SrCoRh4P2 (Immm)

This crystal was built from SrRh5P2 (Immm) by replacing 20% of the Rh by Co in an ordered pattern.

r2SCAN: meta-GGA DFT, gave the structure
PBEsol: plane-wave DFT, relaxed for itself
PET-OMat-S: machine-learned potential, relaxed for itself

Computing times, on virtual CPUs of a shared AMD EPYC server
Method | k-points | One run
r2SCAN | 11×11×11 | 3.2 min on 1 CPU
PBEsol | 11×11×11 | 92 s on 1 CPU
r2SCAN (second run) | 11×11×11 | 2 min on 1 CPU
PET-OMat-S | n/a | under 1 s on 1 CPU
One run is the wall time to compute the 8-atom cell from scratch, at fixed geometry with those k-points, plus any analysis of its bands, orbitals and charges, which differs between methods.

The properties listed below are for a state with no moment on Co. The formation energy's elemental references include orthorhombic P. The density of states is a broadened average over interpolated bands, and can be 20% or more from the value at the Fermi level itself.

Property | r2SCAN | PBEsol | PET-OMat-S
Formation energy (eV/atom) | −0.676 | −0.689 | −0.651
Volume per atom (Å³) | 15.12 | 14.82 | 15.40
Bulk modulus (GPa) | 170 | 178 | 147
Density of states within 0.4 eV of E_F (states/eV per atom) | 0.66 | 0.74 | n/a
Shear modulus (GPa) | 67 | 74 | 63
Debye temperature from elasticity (K) | 379 | 397 | 367

It has no band gap in r2SCAN, and the states at the Fermi level are mainly Rh d and Co d.

At 0 K, PBEsol finds no imaginary vibration at the zone centre.

The crystal is orthorhombic (Immm). Its primitive cell in POSCAR format:
SrCoRh4P2
1.0
-1.9243 3.379 4.6508
1.9243 -3.379 4.6508
1.9243 3.379 -4.6508
P Sr Co Rh
2 1 1 4
Direct
0.2701 0.7701 0.5
0.7299 0.2299 0.5
0 0 0
0.5 0 0.5
0.5447 0.3481 0.1967
0.4553 0.6519 0.8033
0.1514 0.3481 0.8033
0.8486 0.6519 0.1967